Crystal record: NaCuFeF6 (P321)

The starting structure is that of NaMnFeF6 (P321), with Mn replaced by Cu.

Method
VASP relaxed the atoms and the lattice in PBE+U, with PBE PAW potentials (F, Na_pv, Fe_pv, Cu), a 520 eV cutoff, Gaussian smearing of 0.05 eV, U = 5.3 eV on Fe d and 3×3×5 k-points along the computed cell's own vectors. r2SCAN was run once at that geometry, with no U, from the same starting spins. The spins are collinear and spin–orbit coupling is left out, so no moment has an orbital part. An atom's moment is the part within a sphere round it, so the atoms' moments needn't add up to the cell's. In a test, such moments on V to Ni lay typically 0.2 to 0.4 μB from measured ordered moments. In a test, a search of spin orders like the one below ended with antiparallel spins for three in four known antiferromagnets, and with parallel ones for seven in eight ferromagnets.

Computing times, on virtual CPUs of a shared Intel Xeon server
Method | k-points | Work | Runs | Total CPU time
PBE+U (VASP) | 3×3×5 | 1 cell of 27 atoms, relaxed | 6 | 3.7 h
r2SCAN (VASP) | 3×3×5 | 1 cell of 27 atoms, fixed geometry | 1 | 81 min
A total includes any relaxation, mostly from another method's geometry, and further runs for band edges, spin states, other properties or references, whose cells and meshes can differ.

The PBE+U formation energy is against the pure elements, each relaxed by the same method but with no U on Fe. It includes the fitted corrections of Wang et al. (2021) that the Materials Project uses: −0.462 eV for each F and −2.256 eV for each Fe. In a test on known compounds, such values lay typically 0.05 eV per atom from measured enthalpies, and over 0.18 in one case of ten. It doesn't show whether the crystal is stable against other compounds.

Results
Net spin moment of the 27-atom cell: PBE+U gives 12.00 μB, r2SCAN gives 12.00 μB
Formation energy: PBE+U gives −2.465 eV/atom
Volume: PBE+U gives 13.04 Å³ per atom

In PBE+U the state given has antiparallel spins that don't cancel, and a gap at the computed k-points. Its spins started with sizes of 5 μB on Fe and 1 μB on Cu. The crystal was first relaxed from a start with parallel spins, and two other patterns of signs were then tried at that geometry. The lower lay 31 meV per atom of Cu or Fe below the first state, so it was relaxed in its turn and is the one given. The first had parallel spins, with a net moment of 18.00 μB for this cell. An order that wasn't tried may lie lower. The relaxation kept the symmetry of the atoms and their starting spins. Any distortions of under 0.02 Å were then averaged out.

Structure
The crystal is trigonal (P321). Its 27-atom cell in extended XYZ format, in Å:
27
Lattice="9.0737 0 0 -4.5368 7.858 0 0 0 4.9373" pbc="T T T"
F -1.191 4.065 1.473
F 1.612 4.794 1.473
F 4.116 1.001 3.464
F -0.421 6.857 1.473
F 3.346 3.793 3.464
F 6.149 3.064 3.464
F -0.054 1.583 1.171
F 3.193 7.02 1.171
F 1.398 0.744 3.766
F -3.139 7.114 1.171
F 4.482 6.275 3.766
F 7.73 0.839 3.766
F 3.086 1.899 1.322
F 5.886 1.723 1.322
F 0.102 3.622 3.616
F 4.639 4.236 1.322
F -1.451 5.959 3.616
F 1.349 6.135 3.616
Na 5.596 0 0
Na -2.798 4.847 0
Na 1.739 3.011 0
Fe 0 5.239 2.583
Fe 4.537 2.619 2.354
Fe 0 0 0
Cu 2.7 0 2.469
Cu -1.35 2.339 2.469
Cu 3.187 5.519 2.469

Spin moments in μB, in the same order of atoms:
PBE+U: 0.00 0.00 0.00 0.00 0.00 0.00 0.02 0.02 0.02 0.02 0.02 0.02 0.10 0.10 0.10 0.10 0.10 0.10 0.00 0.00 0.00 4.41 4.41 4.39 −0.71 −0.71 −0.71
r2SCAN: 0.02 0.02 0.02 0.02 0.02 0.02 0.05 0.05 0.05 0.05 0.05 0.05 0.12 0.12 0.12 0.12 0.12 0.12 0.00 0.00 0.00 4.27 4.27 4.25 −0.76 −0.76 −0.76